Computed properties of MnRh6Pt (P4/mmm)

This crystal was derived from FeRh6Pt (P4/mmm) by replacing Fe by Mn.

r2SCAN: meta-GGA DFT (our DFT code), gave the structure
HSE06: hybrid DFT (our DFT code), relaxed for itself
PBEsol: plane-wave DFT (our DFT code), relaxed for itself

Computing times, on virtual CPUs of a shared AMD EPYC server
Method | k-points | One run
r2SCAN (our DFT code) | 6×6×6 | 2.6 min on 2 CPUs
PBEsol (our DFT code) | 6×6×6 | 1.9 min on 1 CPU
r2SCAN-L (VASP) | 6×6×6 | not given
HSE06 (our DFT code) | 6×6×6 | 2.3 min on 16 CPUs
PBEsol+DMFT (w2dynamics) | 10×8×8 | not given
One run is the wall time to compute the 16-atom cell from scratch, at fixed geometry with those k-points, plus any analysis of its bands, orbitals and charges, which differs between methods. DMFT's k-points and times are for primitive cells, which can have fewer atoms, and one run covers its bands and all the iterations of its loop.

r2SCAN tends to overstate a metal's moments. The formation energy's elemental references include antiferromagnetic fcc Mn. HSE06 tends to make a metal's bands too wide and its moments too large, so a GGA is often nearer to measurement. The density of states is a broadened average over interpolated bands, and can be 20% or more from the value at the Fermi level itself. Bulk MnRh6Pt was computed with one antiparallel order, which can lower its symmetry. At its relaxed geometry under PBEsol, the parallel order ends about 20 meV per magnetic atom higher, and no other order was tried. That test may not hold for r2SCAN, which finds much larger moments.

Formation energy (eV/atom): r2SCAN gives −0.118, HSE06 gives −0.132, PBEsol gives −0.059
Volume per atom (Å³): r2SCAN gives 13.92, HSE06 gives 13.87, PBEsol gives 13.51
Bulk modulus (GPa): r2SCAN gives 247, PBEsol gives 266
Density of states within 0.4 eV of E_F (states/eV per atom): r2SCAN gives 1.25, HSE06 gives 0.84, PBEsol gives 1.29

It has no band gap in r2SCAN, and the states at the Fermi level are mainly Rh d. It has none in HSE06 either. Dynamical mean-field theory (PBEsol+DMFT in w2dynamics; U = 6 eV and J = 0.76 eV on Mn d; U = 4.5 eV and J = 0.67 eV on Rh d) describes the paramagnet at 600 K. Such results depend on U and J. The paramagnet is a metal whose carriers scatter off the localised d electrons of Mn, so no mass enhancement is given. It has unscreened d moments of up to 3.5 μB.

At 0 K, PBEsol finds no imaginary vibration at the zone centre.

The crystal is tetragonal (P4/mmm). Its 16-atom cell in POSCAR format:
MnRh6Pt
1.0
-5.395 0 -3.8257
0 -5.395 3.8257
-5.395 0 3.8257
Mn Rh Pt
2 12 2
Direct
0 0 0
0.5 0 0.5
0.75 0.5 0.25
0.75 0 0.75
0.502 0.752 0.25
0.998 0.248 0.25
0.25 0.752 0.998
0.25 0.248 0.502
0.25 0.5 0.75
0.25 0 0.25
0.002 0.752 0.75
0.498 0.248 0.75
0.75 0.752 0.498
0.75 0.248 0.002
0.5 0.5 0
0 0.5 0.5